Orthorhombic ZrHfSiO6 from first principles

ZrHfSiO6 was modelled from SnGeSiO6 (P2; itself made from SiO2 by substitution) by replacing Sn by Zr, then replacing Ge by Hf, then rearranging the Hf and Zr atoms into a pattern of space group P2221.

VASP relaxed the cell in PBEsol, with PBE PAW potentials (O, Si, Zr_sv, Hf_pv), a 520 eV cutoff, Gaussian smearing of 0.02 eV. That geometry also served for the hybrid HSE06 (VASP). A copy was also relaxed with the machine-learned potential MACE-MPA-0.

Computing times, on virtual CPUs of a shared server
Method | k-points | One run
PBEsol (VASP) | 4×4×2 | 3.4 min on 2 CPUs
HSE06 (VASP) | 2×2×1 | 5.1 min on 2 CPUs
MACE-MPA-0 | n/a | under 1 s on 1 CPU
One run is the wall time to compute the 18-atom cell from scratch, at fixed geometry with those k-points, plus any analysis of its bands, orbitals and charges, which differs between methods.

Property | PBEsol | HSE06 | MACE-MPA-0
Band gap (eV) | 4.72 | 6.27 | n/a
Formation energy (eV/atom) | −3.130 | n/a | −3.175
Volume per atom (Å³) | 20.68 | n/a | 21.19
Harmonic-mean electron mass (m_e) | 0.603 | n/a | n/a

In PBEsol the gap is indirect; the valence edge is mainly O p; the conduction edge is mainly O s.

At 0 K, MACE-MPA-0 finds it unstable, with imaginary vibration at the zone centre (down to 66i cm⁻¹).

The crystal is orthorhombic (P2221). Its primitive cell in fractional coordinates:
a, b, c = 5.984, 6.386, 9.743 Å; α, β, γ = 90°, 90°, 90°
O 0.5023 0.4963 0.2991
O 0.9997 0.5023 0.7991
O 0.8425 0.1458 0.4027
O 0.3451 0.1481 0.9039
O 0.1568 0.8506 0.4039
O 0.6595 0.8529 0.9027
O 0.9997 0.4963 0.2009
O 0.5023 0.5023 0.7009
O 0.6595 0.1458 0.0973
O 0.1568 0.1481 0.5961
O 0.3451 0.8506 0.0961
O 0.8425 0.8529 0.5973
Si 0.5022 0.9993 0
Si 0.9998 0.9993 0.5
Hf 0.751 0.3186 0.25
Hf 0.751 0.6801 0.75
Zr 0.251 0.323 0.75
Zr 0.251 0.6757 0.25